Relaxed structures from a DFT study of interstitial As in SrTiO3 (Pm-3m)

They can include metastable forms and reference structures, such as a clean host or a free molecule. Learned potentials proposed many of the starting structures, and made any amorphous part.

A periodic cell (AsO36Sr12Ti12, charge -1), relaxed in r2SCAN:
61
Lattice="3.9067 7.8133 3.9067 3.9067 3.9067 -7.8133 -3.9067 7.8133 -3.9067" pbc="T T T"
O 0.003 10.082 -9.859
Sr -0.017 7.86 -7.806
O -1.843 9.802 -7.802
O 1.878 9.845 -7.802
Sr 3.916 11.729 -7.755
O 2.054 13.66 -7.794
Sr 0.039 11.624 -7.198
Ti 1.908 5.89 -5.873
O -0.038 5.99 -5.917
O 1.814 7.862 -5.947
O 3.909 9.712 -5.93
Ti 5.818 13.728 -5.863
O 2.112 15.654 -5.886
As 3.906 4.664 -5.814
O 3.914 6.527 -5.808
Ti 1.989 9.704 -5.816
Ti -1.964 9.757 -5.818
O 3.911 13.603 -5.819
Ti 1.989 13.735 -5.846
O 5.707 15.655 -5.831
O -0.011 9.738 -5.691
O 1.972 11.716 -5.739
Sr 0.028 7.827 -3.95
Sr 3.9 11.729 -3.969
O 1.876 5.926 -3.888
O 2.089 9.671 -3.893
O -2.029 9.781 -3.907
O 5.81 9.819 -3.93
O 1.946 13.731 -3.922
O 5.875 13.654 -3.941
Sr 3.963 7.851 -3.8
Sr 0.023 11.741 -3.84
O 0.067 9.895 -2.057
Ti 1.882 5.871 -1.96
O 3.921 5.958 -1.959
O -1.418 7.739 -1.982
O 2.096 11.714 -2.038
O 0.033 13.612 -2.017
Ti 2.008 13.633 -1.981
O 1.914 15.65 -2.01
O 1.995 3.902 -1.894
O 0.005 5.634 -1.927
Ti -1.94 5.969 -1.944
O 1.803 7.793 -1.87
Ti 1.964 9.743 -1.932
Ti -1.882 9.788 -1.945
Ti 5.821 9.882 -1.927
O 5.318 11.651 -1.948
O -1.797 11.761 -1.922
O 3.892 9.517 -1.84
Sr -0.023 3.914 -0.066
O 1.962 5.823 -0.007
Sr 3.898 7.774 -0.033
O 1.874 9.866 -0.013
Sr 3.861 11.721 0.037
Sr 0.006 11.775 0.003
O 1.971 13.648 -0.032
O 1.961 7.815 1.834
Ti 1.933 5.8 1.912
O 3.887 9.837 1.872
Sr 3.868 7.702 3.369

A periodic cell (AsO36Sr12Ti12, charge +1), relaxed in r2SCAN:
61
Lattice="3.9067 7.8133 3.9067 3.9067 3.9067 -7.8133 -3.9067 7.8133 -3.9067" pbc="T T T"
As 0.002 11.76 -9.77
O 1.962 6.008 -7.854
Sr -0.006 7.888 -7.777
O 1.94 9.675 -7.814
Sr 3.893 11.764 -7.774
O 1.954 13.816 -7.808
Sr 0 11.773 -7.135
O 3.897 9.673 -5.87
Ti 5.815 9.757 -5.855
O 2.074 11.748 -5.889
Ti 5.829 13.741 -5.854
O 3.912 13.818 -5.888
O 3.909 17.439 -5.911
O 0.006 5.907 -5.845
Ti 1.907 5.961 -5.801
O 3.898 6.065 -5.842
Ti -1.947 9.795 -5.821
Ti 2 9.776 -5.793
O 5.739 11.745 -5.849
Ti 2.01 13.746 -5.806
O 1.884 7.841 -5.749
O 0.008 9.785 -5.747
O 1.901 15.664 -5.739
O 2.022 2.127 -3.917
Sr 0.053 3.921 -3.894
O 1.972 5.766 -3.899
O -1.978 6.011 -3.949
Sr 3.897 7.805 -3.869
Sr -0.051 7.858 -3.878
O -2.029 9.643 -3.92
O 5.852 9.674 -3.949
O 2.012 9.877 -3.896
Sr 3.932 11.745 -3.909
O 2.039 13.597 -3.916
Sr 0.048 11.773 -3.813
O 1.912 7.844 -2.064
O 5.728 11.747 -2.136
O -0.008 13.669 -2.083
O 1.964 15.661 -2.145
O -0.004 5.851 -2.001
O 0.007 9.861 -2.014
Ti -1.894 5.829 -1.919
Ti 1.917 5.932 -1.892
O 3.905 9.747 -1.915
Ti 1.963 9.797 -1.921
Ti 5.818 9.755 -1.902
Ti -1.885 9.85 -1.932
O 1.991 11.748 -1.88
Ti 1.998 13.669 -1.946
O 1.934 3.931 -1.785
O 3.907 5.934 -1.838
O -1.77 7.844 -1.823
Sr 3.873 7.825 -0.065
Sr 0.015 3.888 0.002
O 1.864 6.002 -0.013
O 1.901 9.706 -0.033
Sr 0.025 11.795 -0.004
O 1.998 3.927 1.795
O 3.898 9.799 1.826
O 2.011 11.753 1.799
Sr 3.907 7.816 3.233

A periodic cell (AsO36Sr12Ti12, charge +3), relaxed in r2SCAN:
61
Lattice="3.9067 7.8133 3.9067 3.9067 3.9067 -7.8133 -3.9067 7.8133 -3.9067" pbc="T T T"
Ti 1.948 9.685 -9.685
Ti 1.95 13.757 -9.69
Sr -0.041 11.731 -7.88
Sr 3.858 7.748 -7.822
Sr -0.013 7.798 -7.786
O 1.958 9.834 -7.847
O 1.922 13.616 -7.841
Sr 3.871 15.691 -7.816
O 3.966 5.802 -5.975
O 3.92 9.671 -5.98
Ti -1.976 9.841 -5.957
O 5.675 11.726 -5.965
Ti 5.768 9.736 -5.947
Ti 1.925 9.808 -5.872
O 0.074 9.872 -5.932
O 0.041 13.596 -5.867
Ti 1.908 13.668 -5.879
Ti 5.76 13.703 -5.925
O 3.901 13.809 -5.935
O 1.919 15.61 -5.88
O 3.946 17.605 -5.939
Ti 1.888 5.891 -5.841
O 1.98 7.825 -5.85
O 2.097 11.742 -5.819
O 1.898 3.881 -5.749
O -1.663 7.822 -5.684
Sr 0.005 3.95 -3.938
O 2.023 5.876 -3.896
O -1.698 6.034 -3.895
As -2.315 7.824 -3.908
Sr 0.425 7.833 -3.868
Sr 3.904 7.829 -3.893
O -1.669 9.604 -3.908
O 5.706 9.66 -3.925
O 2.008 9.798 -3.895
Sr -0.011 11.677 -3.946
Sr 3.74 11.7 -3.894
Sr 6.871 11.705 -3.939
O 1.961 13.725 -3.886
O 5.747 13.778 -3.937
O 1.979 17.467 -3.892
O -1.705 7.817 -2.112
O -1.875 3.937 -2.033
O -1.882 11.696 -2.035
Ti 1.921 13.606 -2.029
O 3.943 13.627 -1.974
O 0.055 1.848 -1.869
O 1.96 3.871 -1.928
O 0.084 5.821 -1.87
Ti 1.946 5.85 -1.922
O 2.027 7.812 -1.914
Ti 5.779 9.696 -1.944
O 0.069 9.807 -1.861
Ti 1.938 9.764 -1.898
O 3.91 9.791 -1.899
O 1.955 11.762 -1.897
O 0.041 13.799 -1.838
O 2.091 5.829 0
Sr -0.013 7.814 -0.021
Sr 3.854 7.81 0.025
O 2.038 9.798 0.014

A periodic cell (AsO36Sr12Ti12, charge +5), relaxed in r2SCAN:
61
Lattice="3.9067 7.8133 3.9067 3.9067 3.9067 -7.8133 -3.9067 7.8133 -3.9067" pbc="T T T"
O 1.369 11.902 -9.786
Ti 1.931 9.701 -9.749
O 1.813 9.837 -7.797
O -1.82 9.871 -7.816
Sr 3.946 11.71 -7.759
O 2.25 13.691 -7.742
O 2.579 5.785 -7.598
Sr -0.015 11.715 -7.588
As 3.913 5.099 -6.561
Ti -2.02 9.751 -5.969
O 3.925 17.375 -5.969
O 2.576 4.066 -5.901
O -1.848 7.81 -5.881
O 1.672 7.852 -5.872
O 3.875 9.654 -5.908
Ti 5.74 9.732 -5.932
O 5.792 11.698 -5.862
O -0.006 13.636 -5.926
Ti 1.857 9.824 -5.834
O 2.027 11.743 -5.841
Ti 2.003 13.674 -5.791
O 1.894 15.666 -5.831
Ti 1.71 6.059 -5.664
O -0.07 9.903 -5.633
O 4.002 13.747 -5.624
O 3.888 6.267 -5.35
Sr 3.93 11.668 -3.98
O 1.665 5.84 -3.862
Sr -0.124 7.852 -3.875
O 2.067 9.78 -3.898
O 5.842 9.78 -3.925
Sr 0.014 11.793 -3.924
O 1.932 13.678 -3.932
Sr 3.853 15.674 -3.921
Sr 3.937 7.967 -3.747
O -2.563 9.683 -3.687
O 3.926 13.44 -2.159
O 0.017 9.63 -2.109
O 0.023 13.598 -2.147
Ti 5.967 9.717 -1.999
Ti 2.058 9.761 -2.002
O -1.79 11.736 -1.967
Ti 1.974 13.555 -2.025
O -1.809 3.914 -1.886
O 1.809 3.926 -1.87
Ti 1.937 5.887 -1.924
O -0.101 6.125 -1.86
O 2.089 7.846 -1.932
O 3.983 9.952 -1.886
O 1.879 11.686 -1.943
Ti -1.697 9.944 -1.733
Sr 0.012 15.141 -0.598
Sr -0.034 4.077 -0.055
Sr 3.92 7.768 -0.094
O 1.91 5.888 -0.013
O 1.839 9.788 0.02
Sr 3.864 11.695 0.048
O 2.002 13.667 -0.044
Sr 0.114 11.718 0.052
O 3.911 9.62 1.742
Ti 1.985 9.728 1.855

A periodic cell (AsO36Sr12Ti12, charge +2, atomic moments summing to 0.7 μB), relaxed in r2SCAN:
61
Lattice="3.9067 7.8133 3.9067 3.9067 3.9067 -7.8133 -3.9067 7.8133 -3.9067" pbc="T T T"
As 0.001 11.751 -9.609
O 1.934 6.022 -7.866
Sr -0.007 7.903 -7.779
O 1.928 9.714 -7.833
Sr 3.872 11.764 -7.78
O 1.924 13.78 -7.825
Sr -0.005 11.77 -7.027
O 3.914 17.56 -5.975
O 3.905 5.943 -5.93
O 3.897 9.701 -5.881
Ti 5.813 9.779 -5.856
O 2.078 11.747 -5.857
Ti 5.831 13.726 -5.862
O 3.908 13.803 -5.913
O 0.012 5.876 -5.848
Ti 1.878 5.967 -5.833
O 1.93 7.832 -5.767
Ti -1.958 9.784 -5.814
Ti 2.003 9.773 -5.789
O 5.762 11.75 -5.828
Ti 2.017 13.727 -5.794
O 1.94 15.667 -5.765
O 0.01 9.749 -5.747
O -1.96 5.991 -3.96
O 5.832 9.665 -3.951
O 2.039 2.135 -3.941
Sr 0.057 3.919 -3.883
O 2.003 5.757 -3.918
Sr 3.893 7.787 -3.885
Sr -0.036 7.863 -3.885
O -2.016 9.659 -3.93
O 2.012 9.853 -3.9
Sr 3.918 11.742 -3.906
O 2.045 13.626 -3.915
Sr 0.048 11.77 -3.796
O 5.857 11.752 -2.188
O 1.941 7.846 -2.064
O -0.014 13.692 -2.057
O 1.953 15.656 -2.117
O 0.001 5.896 -2.001
O 0 9.818 -2.001
Ti -1.869 5.81 -1.932
Ti 1.931 5.944 -1.893
O -1.888 7.843 -1.922
Ti 5.791 9.726 -1.931
Ti 1.962 9.798 -1.922
O 3.913 9.799 -1.921
Ti -1.877 9.873 -1.929
O 1.952 11.746 -1.904
Ti 1.981 13.671 -1.938
O 1.899 3.935 -1.787
O 3.912 5.95 -1.818
Sr 0.012 3.9 0.004
O 1.867 6.009 -0.01
Sr 3.88 7.832 -0.041
O 1.911 9.705 -0.041
Sr 0.026 11.785 -0.001
O 1.978 3.926 1.804
O 1.997 11.759 1.799
O 3.892 9.78 1.852
Sr 3.899 7.816 3.353

A periodic cell (AsO36Sr12Ti12, charge +4, atomic moments summing to 0.8 μB), relaxed in r2SCAN:
61
Lattice="3.9067 7.8133 3.9067 3.9067 3.9067 -7.8133 -3.9067 7.8133 -3.9067" pbc="T T T"
Ti 1.935 9.658 -9.655
Ti 1.942 13.785 -9.664
Sr -0.044 11.736 -7.867
Sr 3.851 7.762 -7.812
O 1.95 9.842 -7.842
O 1.923 13.609 -7.839
Sr 3.864 15.675 -7.807
O 3.97 5.804 -5.977
O 3.923 9.684 -5.966
Ti -1.989 9.873 -5.988
Ti 1.896 5.876 -5.854
O 1.988 7.82 -5.872
O 0.053 9.842 -5.898
Ti 1.931 9.81 -5.859
Ti 5.775 9.754 -5.94
O 5.695 11.725 -5.933
O 0.038 13.588 -5.854
Ti 1.908 13.668 -5.877
Ti 5.762 13.685 -5.912
O 3.9 13.799 -5.921
O 1.905 15.615 -5.887
O 3.943 17.6 -5.936
O 1.91 3.891 -5.778
O 0.015 5.837 -5.846
O 2.079 11.739 -5.821
O -1.727 7.82 -5.651
Sr 0.007 3.945 -3.944
O 2.035 5.857 -3.9
O -1.771 6.073 -3.899
As -2.163 7.825 -3.912
Sr 0.548 7.833 -3.872
Sr 3.909 7.837 -3.897
O -1.729 9.565 -3.91
O 5.729 9.688 -3.922
O 2.023 9.807 -3.896
Sr -0.005 11.681 -3.949
Sr 3.789 11.699 -3.904
Sr 6.978 11.707 -3.936
O 1.96 13.73 -3.89
O 5.757 13.747 -3.928
Sr 3.897 15.602 -3.882
O 1.975 17.481 -3.896
O -1.785 7.815 -2.157
Ti 1.909 13.574 -2.062
O -1.877 3.931 -2.027
Ti 5.779 9.707 -1.968
O -1.885 11.7 -2.034
O 0.048 1.84 -1.87
O 1.936 3.879 -1.911
O 0.06 5.865 -1.912
Ti 1.949 5.858 -1.926
O 2.051 7.812 -1.916
O 0.048 9.763 -1.899
Ti 1.94 9.758 -1.895
O 3.906 9.805 -1.895
O 1.933 11.753 -1.887
O 0.037 13.8 -1.849
O 2.055 5.839 0
Sr -0.003 7.814 -0.01
Sr 3.851 7.81 0.009
O 2.007 9.786 0.015

A periodic cell (AsO36Sr12Ti12, charge +5), relaxed in r2SCAN:
61
Lattice="3.9067 7.8133 3.9067 3.9067 3.9067 -7.8133 -3.9067 7.8133 -3.9067" pbc="T T T"
Ti 1.867 13.661 -9.83
O 1.853 7.808 -9.175
O 2.281 5.576 -7.755
O 1.817 9.981 -7.801
Sr -0.026 11.746 -7.794
O 2.099 13.571 -7.821
Sr -0.049 7.874 -7.309
As 4.232 15.337 -6.088
O 2.421 15.509 -6.121
O 4.052 17.142 -6.141
O 2.031 7.794 -5.962
O 5.702 7.823 -5.965
Ti 1.975 9.79 -5.977
Ti 5.764 9.834 -5.953
O 3.893 9.852 -6.015
Ti -1.932 9.824 -5.866
Ti 1.872 13.566 -5.884
O 2.088 3.799 -5.761
Ti 1.989 5.874 -5.808
O 3.929 5.809 -5.674
O -1.919 7.808 -5.735
O 0.022 9.779 -5.713
O 2.002 11.743 -5.725
O 3.959 13.797 -5.294
Sr 3.943 7.811 -3.994
O 5.776 9.833 -3.975
Sr -0.041 11.738 -4.041
O 2.132 17.417 -3.957
O -1.81 5.744 -3.894
O 1.874 5.951 -3.892
Sr -0.008 7.827 -3.918
O 2.116 9.642 -3.945
O -2.141 9.79 -3.944
Sr 3.913 11.711 -3.864
O 1.827 13.797 -3.906
Ti 1.92 9.768 -2.19
O 3.95 5.987 -2.058
O -1.988 7.773 -2.063
O -0.003 9.778 -2.147
O 1.978 11.691 -2.07
O 3.975 13.612 -2.056
O 2.017 3.912 -2.043
Ti -1.807 5.947 -1.999
Ti 5.804 9.798 -1.959
Ti 1.954 13.703 -2.027
O -0.015 13.816 -1.996
O 0.016 5.783 -1.857
Ti 1.957 5.923 -1.95
O 1.908 7.868 -1.779
O 3.942 9.669 -1.826
Sr -0.193 11.86 -0.796
O 2.043 5.793 -0.053
Sr -0.025 7.887 -0.067
Sr 3.919 11.768 -0.079
Sr 0.059 3.928 0.021
Sr 3.933 7.767 0.011
Sr 0.1 15.469 0.001
O 1.252 10.527 0.485
O 1.882 7.886 1.688
O 3.903 9.831 1.669
Ti 2.165 9.615 2.166

A periodic cell (AsO36Sr12Ti12, charge +4, atomic moments summing to 0.8 μB), relaxed in r2SCAN:
61
Lattice="3.9067 7.8133 3.9067 3.9067 3.9067 -7.8133 -3.9067 7.8133 -3.9067" pbc="T T T"
O 0.007 9.809 -9.683
Sr 0.893 7.903 -7.926
O 2.06 5.764 -7.776
O 2.067 9.954 -7.788
Sr 0.068 11.691 -7.782
Sr 3.937 11.72 -7.776
O 2.027 13.509 -7.792
Sr 3.853 3.899 -7.722
Sr 3.913 15.553 -7.664
O -0.061 9.567 -5.95
O 1.979 15.597 -6.034
O 2.156 7.814 -5.876
Ti 1.969 13.697 -5.931
Ti 2.108 5.848 -5.829
Ti 5.839 9.747 -5.841
Ti 2.009 9.834 -5.774
O 3.901 9.907 -5.779
O 1.81 3.879 -5.689
O 3.914 5.692 -5.747
O 5.667 7.793 -5.738
Ti -1.967 9.912 -5.705
O 1.831 11.755 -5.651
O 3.882 13.651 -5.704
O -1.86 5.755 -3.867
O 1.767 5.936 -3.943
Sr 0.031 7.835 -3.949
Sr 3.899 7.845 -3.889
O 1.883 9.694 -3.891
O -1.954 9.915 -3.881
O 5.843 9.869 -3.853
Sr -0.002 11.755 -3.881
Sr 3.987 11.759 -3.88
Sr 0 3.847 -3.843
O 1.543 13.999 -3.848
O 1.8 17.052 -3.836
As 2.408 15.41 -3.266
O 3.624 14.094 -2.292
O 2.035 3.889 -2.119
O 3.85 5.934 -2.075
O -1.838 7.831 -2.097
O 2.127 11.704 -2.052
O 0.017 2.058 -1.958
Ti 1.962 5.886 -2.033
Ti 1.972 9.732 -1.965
Ti 5.893 9.738 -2.012
O 0.027 5.785 -1.896
Ti -1.832 5.972 -1.93
O 1.803 7.81 -1.927
O 3.87 9.655 -1.922
Ti -1.872 9.806 -1.898
O -0.015 9.938 -1.944
O -0.054 13.408 -1.782
Ti 1.792 13.432 -1.721
O 1.624 15.594 -1.742
Sr 3.522 7.819 -0.117
Sr 0.129 3.972 0.044
O 1.982 5.762 0.029
O 1.879 9.767 0.007
O 2.046 7.789 1.923
Ti 2.026 9.736 1.932
O 2.041 11.707 1.852

A periodic cell (AsO36Sr12Ti12, charge +4, atomic moments summing to 0.8 μB), relaxed in r2SCAN:
61
Lattice="3.9067 7.8133 3.9067 3.9067 3.9067 -7.8133 -3.9067 7.8133 -3.9067" pbc="T T T"
Ti 1.937 13.74 -9.757
O 1.779 11.774 -9.669
O 0.296 9.379 -9.382
As 1.511 8.108 -8.419
O 2.07 6.427 -7.883
O 2.403 9.501 -7.867
Sr -0.078 11.712 -7.836
O 1.985 13.78 -7.829
Sr 3.871 15.631 -7.765
O 2.068 11.72 -6.071
O 2.093 3.976 -6.024
O 0.026 9.828 -6.025
O 3.943 6.003 -5.916
O -0.003 13.572 -5.915
Ti 1.904 13.633 -5.947
Ti 1.925 5.923 -5.8
O -2.04 7.87 -5.763
Ti -2.029 9.819 -5.846
Ti 1.936 9.783 -5.78
Ti 5.852 9.774 -5.768
O 3.946 13.889 -5.797
O 1.749 15.666 -5.843
O 1.93 7.889 -5.713
O 3.965 9.741 -5.705
O 5.783 11.781 -5.694
Sr 0 7.926 -4.065
Sr 0.052 3.946 -3.986
O 1.994 5.811 -3.963
Sr 3.91 7.809 -3.92
O 6.074 9.736 -3.864
O -1.861 9.808 -3.913
O 1.859 9.964 -3.922
Sr -0.029 11.759 -3.937
Sr 3.839 11.79 -3.933
O 1.849 13.512 -3.929
Sr 3.021 15.555 -3.799
Ti -1.788 6.139 -2.191
O 0.051 6.159 -2.165
O -1.632 3.986 -2.134
O 2.138 7.874 -2.062
O 3.898 9.975 -2.08
Ti 1.978 5.902 -1.963
Ti 1.87 9.753 -2
Ti 5.698 9.808 -1.983
O -1.806 11.762 -1.975
Ti 1.833 13.585 -1.974
O 3.892 13.667 -2.008
O -0.029 13.786 -2.035
O 1.856 3.971 -1.927
O 0.011 9.633 -1.934
O 1.834 11.738 -1.803
Sr -0.002 0.093 -0.064
O 1.896 5.992 -0.029
Sr 0.008 7.816 -0.025
Sr 3.775 7.78 -0.037
O 1.976 9.675 -0.014
O 5.741 9.891 -0.036
O 1.818 13.81 -0.035
Sr 0.389 3.921 0.119
Ti 1.96 9.669 1.817
O 3.887 9.716 1.982

A periodic cell (AsO36Sr12Ti12, atomic moments summing to 0.7 μB), relaxed in r2SCAN:
61
Lattice="3.9067 7.8133 3.9067 3.9067 3.9067 -7.8133 -3.9067 7.8133 -3.9067" pbc="T T T"
Sr -0.012 11.708 -11.671
O 1.837 11.721 -9.753
Ti 1.979 9.777 -9.641
O 0.008 9.667 -9.426
Sr -0.026 12.24 -8.055
O 2.434 9.762 -7.876
O 1.961 13.685 -7.816
Sr 3.924 15.62 -7.757
As 0.082 9.851 -6.843
O 3.905 13.692 -5.965
Ti 1.947 5.958 -5.865
O -1.839 7.802 -5.866
O 1.746 7.84 -5.929
O 5.719 11.673 -5.864
O 0.015 13.538 -5.864
Ti 1.942 13.633 -5.874
O 2.075 3.916 -5.841
O 3.868 6.111 -5.845
O 4.022 9.516 -5.755
Ti -2.064 9.748 -5.79
O 2.137 11.666 -5.811
O 1.897 15.589 -5.824
Ti 2.194 9.769 -5.723
O -0.129 9.858 -5.095
Sr 3.851 15.18 -4.05
Sr -0.024 3.931 -3.889
O 1.969 5.943 -3.927
Sr 0.017 7.747 -3.856
O 2.109 9.681 -3.862
O 6.017 9.738 -3.876
O 1.977 13.594 -3.912
O 5.791 13.612 -3.905
Sr 3.993 7.85 -3.794
O -2.2 9.735 -3.829
Sr 3.974 11.694 -3.835
Sr 0.048 11.868 -3.812
O 0.029 5.936 -2.119
O 3.915 9.879 -2.072
O 1.819 3.886 -1.975
O 0.02 9.622 -2.008
Ti -1.882 9.811 -2.006
O 0.022 13.821 -2.021
O -1.894 3.873 -1.95
Ti 1.914 5.849 -1.92
O 2.076 7.792 -1.897
Ti 2.003 9.76 -1.938
O -1.721 11.708 -1.948
O 1.825 11.699 -1.92
O 3.882 13.544 -1.906
Ti 1.958 13.673 -1.874
Ti 5.862 9.788 -1.813
Sr 0.03 3.889 0.013
O 1.915 5.825 -0.008
Sr 0.042 7.85 -0.011
Sr 3.901 7.78 0
O 2.013 9.742 -0.007
O 5.422 9.747 -0.034
O 1.831 13.668 0.017
Ti 1.971 9.74 1.938
Ti 2.03 5.866 2.023
O 3.828 9.594 2.036

A periodic cell (AsO78Sr26Ti26, charge -1), relaxed in r2SCAN:
131
Lattice="11.72 3.9067 0 0 11.72 -3.9067 3.9067 0 11.72" pbc="T T T"
Ti 5.812 9.761 -1.954
Ti 9.752 9.821 -1.958
O 7.823 9.878 -1.984
O 2.449 11.609 -1.972
O 9.945 11.716 -1.99
O 11.717 13.964 -2.004
O 1.77 7.804 -1.937
O 3.927 9.46 -1.921
Ti 1.967 9.841 -1.947
O 5.687 11.666 -1.945
O 7.788 13.381 -1.909
Ti 9.733 13.75 -1.941
Sr 11.709 7.844 -0.094
O 1.962 1.996 -0.023
Sr 3.917 3.917 -0.013
Sr 7.782 3.909 -0.037
O 1.974 5.83 -0.008
O 5.811 5.849 -0.01
O 9.738 5.847 -0.031
Sr 3.898 7.785 0.016
Sr 7.792 7.822 -0.021
O 1.892 9.779 0.023
O 5.886 9.751 -0.003
O 9.751 9.81 -0.004
Sr 3.922 11.711 0.039
Sr 7.808 11.695 0.014
Sr 11.713 11.715 0.014
O 9.827 13.64 0.025
O 3.972 2.031 1.885
O 5.954 3.884 1.94
Ti 5.858 5.839 1.947
O 7.753 5.934 1.906
Ti 9.671 5.902 1.939
O 1.98 7.79 1.911
O 9.551 7.872 1.915
Ti 5.889 9.739 1.946
O 11.718 9.719 1.928
O 3.903 9.774 1.926
O 7.801 13.669 1.904
Ti 5.881 1.925 1.96
Ti 2.058 2 1.954
O 9.268 3.804 1.966
O 2.157 3.957 1.984
As 11.723 4.728 1.983
Ti 1.964 5.808 1.958
O 3.934 5.9 1.986
O 11.711 6.574 1.973
O 5.852 7.828 1.953
Ti 1.999 9.68 1.991
Ti 9.765 9.72 1.953
O 7.787 9.851 1.975
O 5.828 11.727 1.952
O 9.745 11.706 1.99
Ti 9.726 13.598 2.002
O 11.712 13.575 2.095
Sr 3.905 11.703 3.844
O 2.061 1.952 3.927
O 5.819 1.957 3.911
Sr 3.935 3.901 3.912
O 5.882 5.832 3.907
O 9.666 5.903 3.923
Sr 3.928 7.779 3.906
Sr 7.801 7.801 3.896
O 5.845 9.749 3.886
O 9.799 9.737 3.912
O 13.636 9.804 3.912
Sr 7.789 11.698 3.918
Sr 11.706 11.684 3.908
O 9.669 13.65 3.924
O 13.727 13.558 3.903
Sr 7.785 3.896 3.953
Sr 11.723 7.845 4.011
Sr 11.724 3.727 4.463
O 3.903 5.91 5.835
O 11.715 5.878 5.839
O 5.933 7.793 5.818
O 13.706 7.82 5.831
O 3.91 9.628 5.818
Ti 5.892 9.717 5.827
O 7.821 9.784 5.815
O 5.84 11.698 5.791
Ti 13.629 13.621 5.834
O 11.708 13.705 5.772
O 3.908 1.94 5.933
Ti 5.851 1.929 5.878
O 5.822 3.906 5.872
O 9.759 3.888 5.924
Ti 5.857 5.839 5.868
O 7.802 5.809 5.907
Ti 9.737 5.859 5.853
Ti 13.69 5.864 5.867
O 9.729 7.805 5.894
O 11.714 9.712 5.903
Ti 9.774 9.759 5.866
Ti 13.68 9.756 5.87
O 9.811 11.701 5.853
O 13.588 11.697 5.899
Ti 9.744 13.667 5.865
O 13.672 3.895 5.969
Sr 3.891 11.584 7.286
O 5.929 1.958 7.804
Sr 3.902 3.909 7.824
Sr 7.812 3.912 7.819
O 5.828 5.886 7.804
O 9.777 5.855 7.82
O 13.629 5.937 7.807
Sr 3.904 7.831 7.814
Sr 7.802 7.805 7.807
Sr 11.715 7.817 7.82
O 5.876 9.731 7.782
O 13.7 9.734 7.81
O 9.728 9.761 7.814
Sr 7.831 11.72 7.768
Sr 11.717 11.705 7.819
O 9.844 13.64 7.805
O 13.641 13.69 7.78
Sr 11.71 3.908 7.882
O 13.707 3.875 9.638
O 3.907 1.991 9.71
O 5.937 3.903 9.722
O 7.803 5.966 9.734
O 7.819 1.882 9.818
Ti 5.873 1.984 9.771
O 9.692 3.891 9.765
O 3.904 5.732 9.769
O 11.711 5.743 9.771
Ti 5.831 5.908 9.765
Ti 9.747 5.882 9.754
Ti 13.634 5.892 9.755
O 9.935 7.785 9.761
O 13.585 7.809 9.789

A periodic cell (AsO78Sr26Ti26, charge +1), relaxed in r2SCAN:
131
Lattice="11.72 3.9067 0 0 11.72 -3.9067 3.9067 0 11.72" pbc="T T T"
O 2.004 7.809 -2.02
O 3.913 9.709 -1.962
Ti 5.883 9.774 -1.954
O 7.807 9.775 -1.954
O 5.807 11.72 -2.021
O 11.714 13.5 -1.981
O 5.866 7.815 -1.878
Ti 2.03 9.707 -1.941
Ti 9.781 9.764 -1.949
O 2.142 11.734 -1.904
O 9.718 11.709 -1.897
O 7.805 13.606 -1.94
Ti 9.714 13.605 -1.914
O 1.937 1.902 -0.028
O 5.894 2.017 -0.002
Sr 3.933 3.929 -0.005
Sr 7.84 3.914 -0.001
O 5.877 5.792 -0.002
O 1.95 5.924 -0.006
O 9.782 5.908 -0.027
Sr 3.93 7.807 0.016
Sr 7.802 7.833 -0.003
Sr 11.729 7.794 -0.004
O 1.943 9.725 0.004
O 9.78 9.713 -0.003
O 5.854 9.84 -0.008
Sr 3.893 11.72 0.018
Sr 7.796 11.702 0.017
Sr 11.725 11.746 0.018
O 9.791 13.729 0.009
O 3.926 2.035 1.921
O 2.005 3.924 1.88
O 9.606 3.9 1.882
O 3.923 5.858 1.943
O 7.817 5.915 1.948
O 5.868 7.815 1.866
O 7.816 9.788 1.928
O 9.77 11.71 1.893
O 7.815 13.64 1.906
Ti 2.027 2.027 1.954
Ti 5.87 1.956 1.964
O 5.923 3.913 2.011
As 11.721 3.915 1.953
Ti 1.95 5.87 1.958
Ti 5.848 5.859 1.966
Ti 9.7 5.934 1.984
O 11.728 6.036 1.958
O 1.972 7.797 1.985
O 9.721 7.827 2.007
Ti 1.998 9.726 1.999
O 3.916 9.741 1.955
O 11.726 9.743 1.957
Ti 5.882 9.755 1.953
Ti 9.775 9.783 1.952
O 2.027 11.723 2.007
O 5.835 11.725 2.017
Ti 9.737 13.642 2.012
O 11.718 13.614 2.05
Sr 3.909 11.718 3.815
O 5.838 1.894 3.897
O 1.975 2.011 3.914
Sr 3.934 3.928 3.917
Sr 7.849 3.911 3.926
O 1.963 5.807 3.898
O 9.773 5.801 3.918
O 5.867 5.929 3.899
Sr 3.926 7.807 3.919
Sr 7.808 7.822 3.916
Sr 11.725 7.797 3.927
O 5.901 9.677 3.881
O 9.768 9.823 3.902
Sr 7.802 11.706 3.913
Sr 11.716 11.711 3.911
O 9.703 13.573 3.92
O 13.686 13.65 3.897
Sr 11.715 3.908 4.608
O 5.911 11.73 5.7
O 5.884 3.916 5.777
O 9.751 7.821 5.801
O 3.912 9.704 5.769
Ti 5.906 9.721 5.841
O 7.824 9.757 5.848
O 13.653 11.702 5.803
O 11.711 13.645 5.812
O 3.924 1.988 5.886
Ti 5.876 1.955 5.861
Ti 5.862 5.846 5.87
O 3.917 5.875 5.855
O 7.815 5.875 5.857
Ti 9.733 5.915 5.908
O 11.723 5.929 5.938
Ti 13.715 5.916 5.898
O 5.886 7.809 5.906
O 13.705 7.833 5.898
Ti 9.78 9.785 5.862
O 11.722 9.752 5.857
Ti 13.682 9.77 5.865
O 9.756 11.715 5.931
Ti 13.644 13.626 5.856
Ti 9.764 13.679 5.883
O 9.723 3.902 6.005
Sr 3.926 11.723 7.111
O 5.931 2.059 7.788
Sr 3.926 3.92 7.824
Sr 7.831 3.925 7.822
O 5.872 5.808 7.81
O 13.673 5.886 7.806
O 9.731 5.953 7.828
Sr 3.918 7.837 7.803
Sr 7.825 7.816 7.818
Sr 11.715 7.826 7.814
O 9.771 9.703 7.811
O 5.862 9.832 7.784
O 13.676 9.824 7.812
Sr 7.787 11.721 7.807
Sr 11.708 11.705 7.813
O 13.658 13.622 7.782
Sr 11.733 3.918 7.917
O 3.917 2.016 9.659
Ti 5.902 1.993 9.741
O 9.799 3.907 9.691
O 13.614 3.907 9.698
O 11.719 5.889 9.746
O 13.663 7.837 9.716
O 7.825 1.99 9.798
O 5.866 3.927 9.814
O 7.821 5.847 9.785
O 3.911 5.892 9.755
Ti 5.863 5.859 9.781
Ti 9.755 5.878 9.789
Ti 13.64 5.91 9.758
